Crystal record: Mo2TiSe6 (P-31m)

This crystal was modelled from Zr2TiSe6 (P-31m; itself made from ZrSe2 by substitution) by replacing Zr by Mo.

Structure relaxed by r2SCAN+rVV10 in the program VASP. Relaxed separately: rev-vdW-DF2 (VASP) and SCAN+rVV10 (VASP).

Computing times, on virtual CPUs of a shared Intel Xeon server
Method | k-points | One run
r2SCAN+rVV10 (VASP) | 6×6×5 | not given
rev-vdW-DF2 (VASP) | 6×6×5 | not given
SCAN+rVV10 (VASP) | 6×6×5 | not given
HSE06 (VASP) | 3×3×3 | not given
PBEsol+DMFT (w2dynamics) | 6×6×6 | 17 min on 8 CPUs
One run is the wall time to compute the 9-atom cell from scratch, at fixed geometry with those k-points, plus any analysis of its bands, orbitals and charges, which differs between methods. DMFT's k-points and times are for primitive cells, which can have fewer atoms, and one run covers its bands and all the iterations of its loop.

A machine-learned potential finds that this structure, once disturbed, distorts and gains at least 25 meV per atom. SCAN+rVV10 is the meta-GGA SCAN with nonlocal correlation for dispersion forces. The density of states is a broadened average over interpolated bands, and can be 20% or more from the value at the Fermi level itself.

Property | r2SCAN+rVV10 | rev-vdW-DF2 | SCAN+rVV10
Formation energy (eV/atom) | −0.752 | −0.678 | −0.691
Volume per atom (Å³) | 20.94 | 20.56 | 20.94
Density of states at E_F (states/eV per atom) | 0.43 | 0.48 | 0.41

It has no band gap in r2SCAN+rVV10, and the states at the Fermi level are mainly Mo d and Se p. The tight-binding model GFN1-xTB has no result, as it failed a test of convergence. Dynamical mean-field theory (PBEsol+DMFT in w2dynamics; U = 3.2 eV and J = 0.53 eV on Mo d; U = 3.7 eV and J = 0.57 eV on Ti d; a static U of 3 eV on Se p) describes the paramagnet at 600 K. Such results depend on U and J, and some true Mott insulators stay metals. The paramagnet is a Fermi liquid. It has a mass enhancement of 1.2 and no large unscreened d moment.

The crystal is trigonal (P-31m). Its primitive cell in POSCAR format:
Mo2TiSe6
1.0
5.8618 0 0
-2.9309 5.0765 0
0 0 6.3318
Ti Se Mo
1 6 2
Direct
0 0 0
0 0.3298 0.7427
0 0.6702 0.2573
0.3298 0 0.7427
0.3298 0.3298 0.2573
0.6702 0.6702 0.7427
0.6702 0 0.2573
0.6667 0.3333 0
0.3333 0.6667 0